Relaxed structures: MoReSe4

Hydrostatic pressure was applied to MoReSe4. The atoms and the lattice relaxed at each pressure.

MoReSe4 (P-6m2), at 1.5 GPa, relaxed in rev-vdW-DF2 (VASP):
{"group": "P-6m2", "cell": {"a": 3.272, "c": 12.674}, "sites": [["Mo", "1e", "2/3", "1/3", 0], ["Re", "1d", "1/3", "2/3", 0.5], ["Se", "2h", "1/3", "2/3", 0.1332], ["Se", "2i", "2/3", "1/3", 0.3669]]}

MoReSe4 (P-6m2), at 3 GPa, relaxed in rev-vdW-DF2 (VASP):
{"group": "P-6m2", "cell": {"a": 3.25, "c": 12.531}, "sites": [["Mo", "1e", "2/3", "1/3", 0], ["Re", "1d", "1/3", "2/3", 0.5], ["Se", "2h", "1/3", "2/3", 0.135], ["Se", "2i", "2/3", "1/3", 0.3646]]}

MoReSe4 (P-6m2), at 6 GPa, relaxed in rev-vdW-DF2 (VASP):
{"group": "P-6m2", "cell": {"a": 3.215, "c": 12.332}, "sites": [["Mo", "1e", "2/3", "1/3", 0], ["Re", "1d", "1/3", "2/3", 0.5], ["Se", "2h", "1/3", "2/3", 0.1377], ["Se", "2i", "2/3", "1/3", 0.3613]]}
